Relaxed structures: NbSi2C3

Films of NbSi2C3 were cut with (010) or (100) faces. Each has the bulk's composition, and bare surfaces. Indices refer to the conventional cell of the ordered crystal (Imm2). The in-plane lattice was held at the bulk's, and all atoms relaxed.

NbSi2C3 (Imm2), relaxed in r2SCAN:
{"group": "Imm2", "cell": {"a": 3.126, "b": 9.756, "c": 4.546}, "sites": [["C", "2a", 0, 0, 0.951], ["C", "4d", 0, 0.3167, 0.0159], ["Nb", "2b", 0, 0.5, 0.772], ["Si", "4d", 0, 0.1687, 0.7476]]}

NbSi2C3 (Imm2), relaxed in PBEsol:
{"group": "Imm2", "cell": {"a": 3.118, "b": 9.723, "c": 4.546}, "sites": [["C", "2a", 0, 0, 0.0448], ["C", "4d", 0, 0.3179, 0.9847], ["Nb", "2b", 0, 0.5, 0.2321], ["Si", "4d", 0, 0.1691, 0.2519]]}

NbSi2C3 (Imm2), relaxed in r2SCAN+SOC:
{"group": "Imm2", "cell": {"a": 3.127, "b": 9.755, "c": 4.546}, "sites": [["C", "2a", 0, 0, 0.9511], ["C", "4d", 0, 0.3167, 0.016], ["Nb", "2b", 0, 0.5, 0.7719], ["Si", "4d", 0, 0.1687, 0.7475]]}

The (010) surface of NbSi2C3 (Imm2), 9.7 Å film, relaxed in r2SCAN:
12
Lattice="3.1262 0.0004 0 -0.0005 4.5454 0 0 0 21.398" pbc="T T F"
C -0.001 4.462 6.561
Si 1.563 3.719 6.93
C 1.563 2.391 8.241
Nb 0 1.057 8.262
Si 1.563 3.32 9.919
C -0.001 4.369 10.033
C 1.563 2.097 11.365
Si 0 1.047 11.479
Nb 1.563 3.33 13.136
C 0 0.118 13.157
Si 0 1.446 14.468
C 1.563 2.189 14.837

The (010) surface of NbSi2C3 (Imm2), 9.7 Å film, relaxed in PBEsol:
12
Lattice="3.1181 0.0003 0 -0.0006 4.5473 0 0 0 21.398" pbc="T T F"
C -0.001 4.489 6.583
Si 1.559 3.728 6.951
C 1.559 2.383 8.236
Nb 0 1.059 8.288
Si 1.559 3.308 9.919
C -0.001 4.359 10.033
C 1.559 2.085 11.365
Si 0 1.035 11.479
Nb 1.559 3.333 13.11
C 0 0.109 13.162
Si 0 1.454 14.447
C 1.559 2.216 14.815

The (010) surface of NbSi2C3 (Imm2), 9.7 Å film, relaxed in r2SCAN+SOC:
12
Lattice="3.1269 0.0004 0 -0.0005 4.5469 0 0 0 21.398" pbc="T T F"
C -0.001 4.463 6.562
Si 1.563 3.721 6.931
C 1.563 2.391 8.242
Nb 0 1.058 8.263
Si 1.563 3.322 9.92
C -0.001 4.371 10.033
C 1.563 2.098 11.365
Si 0 1.048 11.478
Nb 1.563 3.332 13.135
C 0 0.118 13.156
Si 0 1.447 14.467
C 1.563 2.189 14.836

The (100) surface of NbSi2C3 (Imm2), 9.4 Å film, relaxed in r2SCAN:
36
Lattice="4.5454 0 0 0 9.7641 0 0 0 20.8039" pbc="T T F"
Nb 1.166 0 6.419
C 2.041 4.882 6.5
C 2.226 1.664 6.579
C 2.226 8.1 6.579
Si 1.341 3.234 6.739
Si 1.341 6.53 6.739
C 4.344 0 8.046
Si 3.388 1.631 8.023
Nb 3.407 4.882 8.002
Si 3.388 8.133 8.023
C 0.028 3.107 8.067
C 0.028 6.657 8.067
Nb 1.242 0 9.522
C 2.35 1.779 9.628
Si 1.132 3.24 9.623
Si 1.132 6.524 9.623
C 2.35 7.985 9.628
C 2.117 4.882 9.675
C 4.39 0 11.131
Si 3.405 1.642 11.183
C 0.078 3.103 11.178
C 0.078 6.661 11.178
Si 3.405 8.122 11.183
Nb 3.515 4.882 11.284
C 2.3 1.775 12.739
C 2.3 7.99 12.739
Nb 1.135 0 12.804
Si 1.115 3.251 12.783
C 2.071 4.882 12.76
Si 1.115 6.513 12.783
Si 3.614 1.648 14.067
Si 3.614 8.116 14.067
C 4.499 3.218 14.227
C 4.499 6.546 14.227
C 4.314 0 14.306
Nb 3.438 4.882 14.387

The (100) surface of NbSi2C3 (Imm2), 9.4 Å film, relaxed in PBEsol:
36
Lattice="4.5473 0 0 0 9.7208 0 0 0 20.8039" pbc="T T F"
Nb 1.124 0 6.39
C 2.079 4.86 6.508
C 2.22 1.618 6.584
C 2.22 8.103 6.584
Si 1.373 3.222 6.779
Si 1.373 6.499 6.779
C 4.365 0 8.046
Si 3.394 1.622 8.033
Si 3.394 8.098 8.033
C 0.022 3.098 8.061
Nb 3.407 4.86 8.054
C 0.022 6.623 8.061
Nb 1.228 0 9.541
C 2.346 1.766 9.625
Si 1.123 3.223 9.622
Si 1.123 6.498 9.622
C 2.346 7.954 9.625
C 2.106 4.86 9.695
C 4.38 0 11.111
Si 3.396 1.638 11.184
C 0.072 3.094 11.181
C 0.072 6.627 11.181
Si 3.396 8.083 11.184
Nb 3.502 4.86 11.265
C 2.296 1.763 12.745
C 2.296 7.958 12.745
Nb 1.134 0 12.752
Si 1.121 3.238 12.773
C 2.091 4.86 12.76
Si 1.121 6.483 12.773
Si 3.647 1.638 14.027
Si 3.647 8.083 14.027
C 4.493 3.242 14.222
C 4.493 6.478 14.222
C 4.353 0 14.297
Nb 3.397 4.86 14.416

The (100) surface of NbSi2C3 (Imm2), 9.4 Å film, relaxed in r2SCAN+SOC:
36
Lattice="4.5469 0 0 0 9.7543 0 0 0 20.8039" pbc="T T F"
Nb 1.165 0 6.417
C 2.041 4.877 6.497
C 2.229 1.661 6.576
C 2.229 8.093 6.576
Si 1.341 3.231 6.739
Si 1.341 6.524 6.739
C 4.347 0 8.044
Si 3.389 1.628 8.023
Nb 3.405 4.877 8.001
Si 3.389 8.126 8.023
C 0.026 3.106 8.066
C 0.026 6.648 8.066
Nb 1.243 0 9.521
C 2.353 1.777 9.627
Si 1.132 3.237 9.622
Si 1.132 6.518 9.622
C 2.353 7.977 9.627
C 2.118 4.877 9.678
C 4.392 0 11.128
Si 3.406 1.641 11.184
C 0.08 3.1 11.179
C 0.08 6.654 11.179
Si 3.406 8.114 11.184
Nb 3.517 4.877 11.285
C 2.3 1.771 12.74
C 2.3 7.983 12.74
Nb 1.131 0 12.804
Si 1.116 3.249 12.783
C 2.074 4.877 12.762
Si 1.116 6.506 12.783
Si 3.614 1.647 14.067
Si 3.614 8.108 14.067
C 4.503 3.216 14.229
C 4.503 6.539 14.229
C 4.315 0 14.309
Nb 3.439 4.877 14.388
